Relaxed structures: Sc3Te4

In Sc3Te4, one Te atom in 20 (4-fold site) was replaced by P, Se or I. All runs used one cell of 35 atoms, in which the atoms and the lattice relaxed.

Sc3Te4 (P-1), relaxed in r2SCAN:
{"group": "P-1", "cell": {"a": 4.135, "b": 7.242, "c": 7.934, "alpha": 116.79, "beta": 105.1, "gamma": 90.01}, "sites": [["Sc", "1a", 0, 0, 0], ["Sc", "2i", 0.2545, 0.2729, 0.5092], ["Te", "2i", 0.1195, 0.4519, 0.2389], ["Te", "2i", 0.3706, 0.0349, 0.741]]}

Sc3Te4 (P-1), relaxed in PBEsol:
{"group": "P-1", "cell": {"a": 4.05, "b": 7.104, "c": 7.826, "alpha": 116.75, "beta": 104.99, "gamma": 90.01}, "sites": [["Sc", "1a", 0, 0, 0], ["Sc", "2i", 0.2523, 0.2712, 0.5046], ["Te", "2i", 0.1172, 0.4542, 0.2344], ["Te", "2i", 0.3725, 0.0426, 0.745]]}

P substituting for Te (4-fold site) in Sc3Te4 (P-1), 1 in 20, relaxed in r2SCAN:
35
Lattice="7.6501 6.1873 -0.0101 -4.2667 6.188 -6.3718 -3.3836 8.2492 6.3798" pbc="T T T"
Te 1.285 10.313 -6.124
Sc 3.382 12.389 -6.105
Sc -1.318 6.184 -4.587
Sc -1.293 10.314 -4.637
P -3.666 6.185 -3.546
Te -3.982 10.307 -3.505
Te -0.282 8.268 -2.882
Te -0.3 12.379 -2.884
Sc -3.041 8.076 -1.917
Sc 4.608 10.49 -1.922
Sc -2.987 12.378 -1.739
Te 2.089 2.06 -0.222
Te 2.081 6.191 -0.228
Te 2.105 10.325 -0.234
Te -5.559 12.375 -0.206
Te 2.102 14.42 -0.242
Sc -0.019 4.117 -0.01
Sc -0.014 8.27 -0.011
Sc -0.013 12.362 0
Sc 0.009 16.486 0.001
Te -2.107 6.193 0.216
Te 5.522 8.285 0.194
Te -2.13 10.275 0.174
Te -2.1 14.43 0.23
Sc 2.98 8.259 1.738
Sc -4.659 10.281 1.758
Sc 2.973 12.399 1.76
Te 0.291 8.26 2.874
Te 0.291 12.374 2.888
Te 0.299 16.499 2.878
Te 3.966 10.318 3.495
Te -3.666 12.351 3.501
Te -3.694 8.245 3.583
Sc 1.289 10.312 4.65
Sc 1.288 14.434 4.652

P substituting for Te (4-fold site) in Sc3Te4 (P-1), 1 in 20, relaxed in PBEsol:
35
Lattice="7.5464 6.0653 -0.0006 -4.2167 6.0661 -6.2631 -3.3303 8.0869 6.2619" pbc="T T T"
Te 1.263 10.104 -5.969
Sc 3.323 12.149 -5.999
Sc -1.317 10.11 -4.57
Sc -1.323 6.064 -4.522
P -3.644 6.061 -3.47
Te 3.586 8.085 -3.416
Te -3.978 10.103 -3.431
Te -0.234 8.11 -2.849
Te -0.266 12.136 -2.848
Sc -2.961 7.928 -1.862
Sc 4.587 10.271 -1.853
Sc -2.927 12.137 -1.711
Te 2.049 6.07 -0.271
Te 2.075 10.123 -0.272
Te -5.491 12.135 -0.254
Te 2.071 14.136 -0.278
Sc -0.018 4.042 -0.012
Sc -0.013 8.105 -0.014
Sc -0.015 12.114 -0.003
Sc 0.009 16.161 0.005
Te 5.442 8.133 0.229
Te -2.105 10.07 0.203
Te -2.074 6.074 0.266
Te -2.068 14.144 0.268
Sc 2.903 8.096 1.702
Sc -4.626 10.078 1.718
Sc 2.907 12.153 1.726
Te 0.241 8.102 2.837
Te 0.246 12.128 2.848
Te 3.958 10.112 3.426
Te -3.562 12.106 3.415
Te -3.597 8.082 3.511
Sc 1.304 10.11 4.578
Sc 1.302 14.143 4.583
Te -1.275 10.102 5.996

Se substituting for Te (4-fold site) in Sc3Te4 (P-1), 1 in 20, relaxed in r2SCAN:
35
Lattice="7.6564 6.1889 -0.0078 -4.2722 6.1898 -6.365 -3.3846 8.2514 6.3705" pbc="T T T"
Sc 3.376 12.388 -6.24
Te 1.286 10.317 -6.112
Sc -1.309 6.187 -4.628
Sc -1.311 10.313 -4.637
Se -3.761 6.187 -3.51
Te 3.684 8.259 -3.489
Te -3.99 10.302 -3.49
Te -0.294 8.254 -2.887
Te -0.301 12.38 -2.885
Sc -2.997 8.169 -1.818
Sc 4.665 10.4 -1.819
Sc -2.981 12.379 -1.736
Te 2.085 2.059 -0.228
Te 2.086 6.191 -0.235
Te 2.104 10.325 -0.246
Te -5.57 12.38 -0.216
Te 2.099 14.429 -0.246
Sc -0.011 4.124 -0.005
Sc -0.007 8.26 -0.008
Sc -0.009 12.366 -0.003
Sc 0.001 16.5 0.002
Te -2.108 6.194 0.222
Te 5.54 8.278 0.214
Te -2.121 10.29 0.195
Te -2.101 14.435 0.235
Sc 2.969 8.256 1.729
Sc -4.678 10.299 1.746
Sc 2.97 12.393 1.744
Te 0.291 8.258 2.876
Te 0.295 12.38 2.885
Te -3.687 8.251 3.546
Te 3.968 10.318 3.487
Te -3.674 12.373 3.485
Sc 1.296 10.316 4.645
Sc 1.299 14.44 4.653

Se substituting for Te (4-fold site) in Sc3Te4 (P-1), 1 in 20, relaxed in PBEsol:
35
Lattice="7.5572 6.0643 0.0065 -4.2285 6.0652 -6.2585 -3.329 8.0853 6.2499" pbc="T T T"
Sc 3.317 12.14 -6.117
Te 1.259 10.104 -5.956
Sc -1.32 6.064 -4.558
Sc -1.335 10.105 -4.568
Se -3.749 6.062 -3.44
Te 3.588 8.089 -3.403
Te -3.987 10.097 -3.418
Te -0.25 8.092 -2.853
Te -0.269 12.131 -2.85
Sc -2.927 8.008 -1.777
Sc 4.635 10.187 -1.765
Sc -2.92 12.132 -1.702
Te 2.054 6.067 -0.276
Te 2.075 10.116 -0.284
Te -5.503 12.133 -0.269
Te 2.069 14.14 -0.284
Sc -0.012 4.042 -0.005
Sc -0.007 8.094 -0.009
Sc -0.007 12.116 -0.005
Sc 0.002 16.167 0.002
Te -2.092 10.083 0.231
Te -2.076 6.07 0.267
Te 5.467 8.115 0.26
Te -2.066 14.144 0.273
Sc 2.899 8.091 1.696
Sc -4.644 10.091 1.699
Sc 2.907 12.143 1.709
Te 0.247 8.094 2.84
Te 0.254 12.128 2.846
Te 3.964 10.109 3.417
Te -3.574 12.122 3.399
Te -3.592 8.084 3.467
Sc 1.316 10.108 4.574
Sc 1.318 14.144 4.581
Te -1.277 10.101 5.98

I substituting for Te (4-fold site) in Sc3Te4 (P-1), 1 in 20, relaxed in r2SCAN:
35
Lattice="7.6665 6.208 0.0018 -4.2856 6.2088 -6.398 -3.3812 8.2769 6.3942" pbc="T T T"
Sc -1.259 6.209 -4.718
Sc -1.323 10.343 -4.657
Te 3.68 8.287 -3.497
Te -3.989 10.343 -3.494
I 3.651 12.413 -3.484
Te -0.326 4.159 -2.897
Te -0.332 8.262 -2.9
Te -0.309 12.411 -2.895
Sc -2.95 8.367 -1.66
Sc 4.722 10.259 -1.659
Sc -2.971 12.418 -1.737
Te 2.088 2.065 -0.231
Te 2.101 6.206 -0.23
Te 2.102 10.34 -0.238
Te -5.574 12.421 -0.235
Te 2.101 14.493 -0.232
Sc -0.002 4.14 0.005
Sc -0.003 8.275 0
Sc 0.012 12.422 -0.003
Sc -0.003 16.565 -0.003
Te -2.112 6.207 0.207
Te -2.09 14.49 0.222
Te -2.101 18.629 0.225
Te 5.587 8.248 0.262
Te -2.085 10.371 0.261
Sc 2.966 8.27 1.74
Sc -4.702 10.365 1.734
Sc 2.975 12.406 1.73
Te 0.303 8.272 2.895
Te 0.307 12.417 2.891
Te -3.681 8.282 3.464
Te 3.977 10.345 3.5
Sc 1.312 14.485 4.65
Sc 1.308 10.347 4.652
Sc -3.385 8.263 6.296

I substituting for Te (4-fold site) in Sc3Te4 (P-1), 1 in 20, relaxed in PBEsol:
35
Lattice="7.5701 6.0771 0.0218 -4.2482 6.0776 -6.2909 -3.3215 8.1018 6.2666" pbc="T T T"
Te 1.251 10.135 -6.004
Sc -1.293 6.077 -4.635
Sc -1.346 10.122 -4.584
Te 3.583 8.108 -3.41
Te -3.99 10.129 -3.426
I 3.568 12.152 -3.396
Te -0.29 8.088 -2.859
Te -0.276 12.149 -2.857
Sc -2.91 12.156 -1.697
Sc -2.894 8.181 -1.643
Sc 4.681 10.052 -1.624
Te 2.069 6.074 -0.267
Te 2.071 10.12 -0.274
Te -5.508 12.157 -0.295
Te 2.072 14.187 -0.268
Sc -0.001 4.05 0.006
Sc -0.002 8.1 0.003
Sc 0.013 12.159 -0.004
Sc -0.002 16.215 -0.005
Te -2.081 6.076 0.24
Te 5.517 8.077 0.315
Te -2.054 10.149 0.297
Te -2.058 14.183 0.263
Sc 2.907 8.097 1.706
Sc -4.663 10.147 1.678
Sc 2.914 12.145 1.697
Te 0.266 8.096 2.858
Te 0.269 12.154 2.854
Te -3.584 8.106 3.378
Te 3.979 10.127 3.43
Te -3.606 12.172 3.409
Sc 1.334 10.126 4.582
Sc 1.336 14.179 4.575
Te -1.264 10.124 5.997
Sc -3.325 8.091 6.182
